Relaxed structures: In2GaAl3As6

Films of In2GaAl3As6 with (100) faces were cut to different thicknesses. Each has the bulk's composition, and bare surfaces. Indices refer to the conventional cell of the ordered crystal (C2/m). The in-plane lattice was held at the bulk's, and all atoms relaxed.

In2GaAl3As6 (C2/m), relaxed in LDA:
{"group": "C2/m", "cell": {"a": 14.381, "b": 3.714, "c": 9.098, "beta": 106.59}, "sites": [["Al", "2b", 0, 0.5, 0], ["Al", "4i", 0.1635, 0, 0.3351], ["As", "4i", 0.0307, 0.5, 0.3075], ["As", "4i", 0.13, 0, 0.0408], ["As", "4i", 0.2038, 0, 0.6279], ["Ga", "2c", 0, 0, 0.5], ["In", "4i", 0.1663, 0.5, 0.8308]]}

The (100) surface of In2GaAl3As6 (C2/m), 6.8 Å film, relaxed in LDA:
12
Lattice="3.7135 0 0 0 9.0964 0 0 0 18.5358" pbc="T T F"
As 1.857 2.231 6.774
In 0 0.226 6.945
Al 1.857 4.772 7.268
As 1.857 7.291 7.339
As 0 4.525 8.837
Ga 1.857 2.556 9.268
Al 0 7.104 9.268
As 0 0.587 9.699
As 1.857 6.917 11.196
Al 1.857 0.34 11.267
In 0 4.886 11.591
As 1.857 2.881 11.762

The (100) surface of In2GaAl3As6 (C2/m), 13.6 Å film, relaxed in LDA:
24
Lattice="3.7135 0 0 0 9.0964 0 0 0 25.346" pbc="T T F"
As 1.857 2.281 6.73
In 0 0.32 6.97
As 1.857 7.335 7.162
Al 1.857 4.797 7.278
As 0 4.551 8.809
Al 0 7.154 9.067
Ga 1.857 2.355 9.272
As 0 0.59 9.77
As 1.857 7.019 10.949
In 0 5.05 11.562
Al 1.857 0.376 11.652
As 1.857 2.956 11.824
As 0 0.164 13.522
Al 0 2.744 13.694
In 1.857 7.166 13.784
As 0 5.197 14.397
As 1.857 2.53 15.576
Ga 0 0.765 16.074
Al 1.857 5.062 16.279
As 1.857 7.665 16.537
Al 0 7.419 18.068
As 0 4.881 18.184
In 1.857 2.8 18.376
As 0 0.839 18.616

The (100) surface of In2GaAl3As6 (C2/m), 20.4 Å film, relaxed in LDA:
36
Lattice="3.7135 0 0 0 9.0964 0 0 0 32.1562" pbc="T T F"
As 1.857 2.257 6.401
In 0 0.31 6.875
Al 1.857 4.698 7.233
As 1.857 7.255 7.2
As 0 4.413 8.814
Ga 1.857 2.327 8.982
Al 0 7.122 9.062
As 0 0.622 9.636
As 1.857 6.986 10.936
Al 1.857 0.408 11.495
In 0 4.955 11.512
As 1.857 2.905 11.959
As 0 0.214 13.338
Al 0 2.731 13.812
In 1.857 7.306 13.772
As 0 5.26 14.295
As 1.857 2.454 15.658
Ga 0 0.564 16.078
Al 1.857 5.112 16.078
As 1.857 7.77 16.498
As 0 4.964 17.861
Al 0 7.493 18.344
In 1.857 2.918 18.385
As 0 0.913 18.819
As 1.857 7.319 20.197
In 0 5.268 20.644
Al 1.857 0.72 20.661
As 1.857 3.238 21.22
As 0 0.506 22.52
Al 0 3.102 23.094
Ga 1.857 7.896 23.175
As 0 5.811 23.343
Al 1.857 5.525 24.923
As 1.857 2.969 24.956
In 0 0.817 25.281
As 1.857 7.967 25.755

The (100) surface of In2GaAl3As6 (C2/m), 20.4 Å film, relaxed in r2SCAN:
36
Lattice="3.776 0 0 0 9.1565 0 0 0 32.1562" pbc="T T F"
As 1.888 2.096 6.172
In 0 0.125 6.686
Al 1.888 4.54 7.129
As 1.888 7.137 7.051
Ga 1.888 2.101 8.734
As 0 4.32 8.676
Al 0 7.038 8.953
As 0 0.52 9.493
As 1.888 6.944 10.839
Al 1.888 0.339 11.422
In 0 4.875 11.435
As 1.888 2.833 11.967
As 0 0.152 13.25
In 1.888 7.305 13.732
Al 0 2.682 13.799
As 0 5.243 14.273
As 1.888 2.445 15.688
Ga 0 0.567 16.078
Al 1.888 5.146 16.078
As 1.888 7.846 16.469
As 0 5.048 17.884
In 1.888 2.986 18.424
Al 0 7.61 18.357
As 0 0.983 18.906
As 1.888 7.459 20.189
Al 1.888 0.795 20.734
In 0 5.416 20.721
As 1.888 3.347 21.317
As 0 0.615 22.663
Al 0 3.253 23.203
Ga 1.888 8.19 23.422
As 0 5.971 23.48
Al 1.888 5.751 25.027
As 1.888 3.155 25.105
In 0 1.01 25.471
As 1.888 8.196 25.985
